Computed properties of PbSnSbCl (R3m)

PbSnSbCl was derived from PbSnAsCl (R3m; itself made from PbTe by substitution) by replacing As by Sb.

How was it computed?
We optimised the atoms and lattice with plane-wave PBEsol in GPAW, keeping the symmetry. For comparison we relaxed it with the machine-learned potential PET-MAD-S 1.6.

Computing times, on virtual CPUs of a shared server
Method | k-points | One run
PBEsol (GPAW) | 10×10×10 | 4.3 min on 4 CPUs
PET-MAD-S 1.6 | n/a | under 1 s on 1 CPU
One run is the wall time to compute the 4-atom cell from scratch, at fixed geometry with those k-points, plus any analysis of its bands, orbitals and charges, which differs between methods.

Where are the atoms?
Trigonal, R3m (No. 160, hexagonal axes), with a = 4.448 Å, c = 20.629 Å
Cl 3a (0, 0, 0.5010)
Sb 3a (0, 0, 0.0030)
Sn 3a (0, 0, 0.7452)
Pb 3a (0, 0, 0.2508)

Sn has 3 Cl at 3.16 and 3 Sb at 3.00 Å.

What does the calculation predict?
Property | Method and value
Formation energy (eV/atom) | PBEsol gives −0.372, PET-MAD-S 1.6 gives −0.425
Volume per atom (Å³) | PBEsol gives 29.46, PET-MAD-S 1.6 gives 32.26
Bulk modulus (GPa) | PET-MAD-S 1.6 gives 24

It has no band gap in PBEsol.

What is known of its stability?
At 0 K, PET-MAD-S 1.6 finds no imaginary vibration in a supercell of 16 atoms.